Trigonal AgPO3 from first principles

This crystal was derived from CuVO3 (R-3) by replacing Cu by Ag, then replacing V by P.

Method
The geometry is from r2SCAN (VASP, 520 eV cutoff) under symmetry constraints. Single-point runs followed with the hybrid HSE06 (VASP). Values from PBEsol (VASP) and the machine-learned potential PET-OMat-S follow a separate relaxation.

Computing times, on virtual CPUs of a shared Intel Xeon server
Method | k-points | One run
r2SCAN (VASP) | 6×6×6 | not given
r2SCAN (GPAW) | 6×6×6 | 13 min on 2 CPUs
PBEsol (VASP) | 6×6×6 | not given
revTPSS (VASP) | 6×6×6 | not given
TASK (GPAW) | 6×6×6 | 11 min on 2 CPUs
r2SCANh (VASP) | 4×4×4 | not given
HSE06 (VASP) | 4×4×4 | not given
PET-OMat-S | n/a | under 1 s on 1 CPU
One run is the wall time to compute the 10-atom cell from scratch, at fixed geometry with those k-points, plus any analysis of its bands, orbitals and charges, which differs between methods. Semilocal runs correct the energies, forces and stresses of HSE06 (VASP) for a coarse k-mesh, and a single run's time leaves them out.

The formation energy's elemental references include orthorhombic P. The HSE06 k-mesh is coarse, which can put its gap about 0.05 eV off.

Structure
data_AgPO3
_symmetry_space_group_name_H-M 'R-3'
_symmetry_Int_Tables_number 148
_cell_length_a 4.57
_cell_length_b 4.57
_cell_length_c 17.458
_cell_angle_alpha 90
_cell_angle_beta 90
_cell_angle_gamma 120
loop_
_atom_site_label
_atom_site_fract_x
_atom_site_fract_y
_atom_site_fract_z
O1 0.0511 0.3319 0.2789
P1 0 0 0.3343
Ag1 0 0 0.1439

Ag has 3 O at 2.35 Å; P has 6 O at 1.70 to 1.71 Å.

Properties
Property | r2SCAN | HSE06 | PBEsol | PET-OMat-S
Band gap (eV) | 1.62 | 2.87 | 1.16 | n/a
Formation energy (eV/atom) | −1.525 | n/a | −1.462 | n/a
Volume per atom (Å³) | 10.53 | n/a | 10.48 | 10.96
Bulk modulus (GPa) | n/a | n/a | 145 | 120
Harmonic-mean electron mass (m_e) | 0.421 | 0.433 | 0.391 | n/a
Shear modulus (GPa) | n/a | n/a | 52 | 48
Highest TO phonon at Γ (cm⁻¹) | n/a | n/a | 864 | 844

In r2SCAN the gap is direct; the valence edge is mainly Ag d and O p.

Stability
At 0 K, PBEsol finds no imaginary vibration at the zone centre.